Relaxed structures: Pb2CGe

Films of Pb2CGe with (10-10) faces were cut to different thicknesses. Each has the bulk's composition, and bare surfaces. Indices refer to the conventional cell of the ordered crystal (P63mc). The in-plane lattice was held at the bulk's, and all atoms relaxed.

Pb2CGe (P63mc), relaxed in PBE (VASP):
{"group": "P6_3mc", "cell": {"a": 4.111, "c": 14.187}, "sites": [["C", "2b", "1/3", "2/3", 0.2498], ["Ge", "2a", 0, 0, 0.0067], ["Pb", "2a", 0, 0, 0.2046], ["Pb", "2b", "1/3", "2/3", 0.4149]]}

The (10-10) surface of Pb2CGe (P63mc), 3.6 Å film, relaxed in PBE (VASP):
8
Lattice="4.1107 0 0 0 14.1882 0 0 0 15.3684" pbc="T T F"
Ge 2.055 6.919 6.028
Pb 0 8.34 7.232
Pb 2.055 4.402 7.341
C 0 3.382 7.684
C 0 10.476 7.684
Pb 2.055 11.496 8.027
Pb 0 1.246 8.137
Ge 2.055 14.013 9.341

The (10-10) surface of Pb2CGe (P63mc), 7.1 Å film, relaxed in PBE (VASP):
16
Lattice="4.1107 0 0 0 14.1882 0 0 0 18.921" pbc="T T F"
Pb 0 1.471 6.415
Ge 2.055 7.314 7.254
C 0 3.428 7.406
Ge 2.055 13.935 7.383
Pb 2.055 10.95 7.73
Pb 2.055 4.491 7.876
C 0 10.506 8.918
Pb 0 8.176 9.068
Pb 2.055 1.082 9.853
C 2.055 3.412 10.003
Pb 0 11.585 11.045
Pb 0 3.856 11.191
Ge 0 6.841 11.538
C 2.055 10.522 11.515
Ge 0 0.22 11.667
Pb 2.055 8.565 12.506

The (10-10) surface of Pb2CGe (P63mc), 10.7 Å film, relaxed in PBE (VASP):
24
Lattice="4.1107 0 0 0 14.1882 0 0 0 22.4736" pbc="T T F"
Pb 0 1.474 6.574
Ge 2.055 7.172 7.048
C 0 3.391 7.644
Ge 2.055 13.995 7.62
Pb 2.055 11 7.65
Pb 2.055 4.484 8.047
Pb 0 8.156 8.777
C 0 10.477 8.901
Pb 2.055 1.311 9.973
C 2.055 3.602 10.265
Pb 0 11.261 11.082
Ge 0 14.084 11.17
Ge 0 6.99 11.304
Pb 0 4.167 11.392
C 2.055 10.696 12.208
Pb 2.055 8.405 12.5
C 0 3.383 13.573
Pb 0 1.062 13.696
Pb 2.055 11.578 14.426
Pb 2.055 3.906 14.823
C 0 10.485 14.829
Ge 2.055 6.901 14.854
Ge 2.055 0.078 15.425
Pb 0 8.568 15.899
